Relaxed structures: CdS

A uniaxial stress strained CdS along [001]. Positive strain is tensile. The atoms and the rest of the lattice relaxed, so that the only stress is the imposed one.

CdS (F-43m), -3% uniaxial strain along [001], relaxed in PBEsol (VASP):
{"group": "I-4m2", "cell": {"a": 4.178, "c": 5.658}, "sites": [["Cd", "2a", 0, 0, 0], ["S", "2d", 0, 0.5, 0.75]]}

CdS (F-43m), -1.5% uniaxial strain along [001], relaxed in PBEsol (VASP):
{"group": "I-4m2", "cell": {"a": 4.151, "c": 5.745}, "sites": [["Cd", "2a", 0, 0, 0], ["S", "2d", 0, 0.5, 0.75]]}

CdS (F-43m), +1.5% uniaxial strain along [001], relaxed in PBEsol (VASP):
{"group": "I-4m2", "cell": {"a": 4.098, "c": 5.92}, "sites": [["Cd", "2a", 0, 0, 0], ["S", "2d", 0, 0.5, 0.75]]}

CdS (F-43m), +3% uniaxial strain along [001], relaxed in PBEsol (VASP):
{"group": "I-4m2", "cell": {"a": 4.072, "c": 6.008}, "sites": [["Cd", "2a", 0, 0, 0], ["S", "2d", 0, 0.5, 0.75]]}

CdS (F-43m), +3% uniaxial strain along [001], other dimensions held, relaxed in PBEsol (VASP):
{"group": "I-4m2", "cell": {"a": 4.124, "c": 6.008}, "sites": [["Cd", "2a", 0, 0, 0], ["S", "2d", 0, 0.5, 0.75]]}
